Relaxed structures: Mn2STe

Films of Mn2STe with (11-20) faces were cut to different thicknesses. Each has the bulk's composition, and bare surfaces. Indices refer to the conventional cell of the ordered crystal (R3m). The in-plane lattice was held at the bulk's, and all atoms relaxed.

The (11-20) surface of Mn2STe (R3m), 4.2 Å film, spin-polarized, relaxed in PBE (VASP):
8
Lattice="7.4271 0.0023 0 -2.3441 6.833 0 0 0 15.0837" pbc="T T F"
Te -0.882 5.805 6.066
S 3.958 2.468 6.582
Mn 6 3.443 7.242
Mn 3.533 0.246 7.255
Mn 7.172 0.027 7.842
Mn 2.361 3.663 7.829
S 2.786 5.885 8.502
Te 0.29 2.389 9.018

The (11-20) surface of Mn2STe (R3m), 6.3 Å film, spin-polarized, relaxed in PBE (VASP):
12
Lattice="7.4271 0.0023 0 -2.3441 6.833 0 0 0 17.1674" pbc="T T F"
Te -1.072 5.999 6.18
S 3.826 2.501 6.545
Mn 3.619 0.206 6.951
Mn 5.824 3.555 7.09
Te 0.322 2.382 8.584
Mn 2.994 3.486 8.584
S 2.675 5.943 8.584
Mn 5.099 6.389 8.584
Mn 5.824 3.555 10.077
Mn 3.619 0.206 10.216
S 3.826 2.501 10.622
Te -1.072 5.999 10.987

The (11-20) surface of Mn2STe (R3m), 8.3 Å film, spin-polarized, relaxed in PBE (VASP):
16
Lattice="7.4271 0.0023 0 -2.3441 6.833 0 0 0 19.2511" pbc="T T F"
Te -1.102 6.023 5.983
S 3.821 2.49 6.643
Mn 5.906 3.541 6.881
Mn 3.487 0.189 7.116
Mn 5.025 6.644 8.294
Mn 2.828 3.445 8.588
S 2.701 5.92 8.598
Te 0.207 2.506 8.687
Te -0.965 5.923 10.564
Mn 4 0.029 10.663
S 3.873 2.504 10.653
Mn 6.197 3.227 10.957
Mn 2.315 3.605 12.135
Mn 7.078 0.125 12.37
S 2.649 5.907 12.608
Te 0.07 2.607 13.268
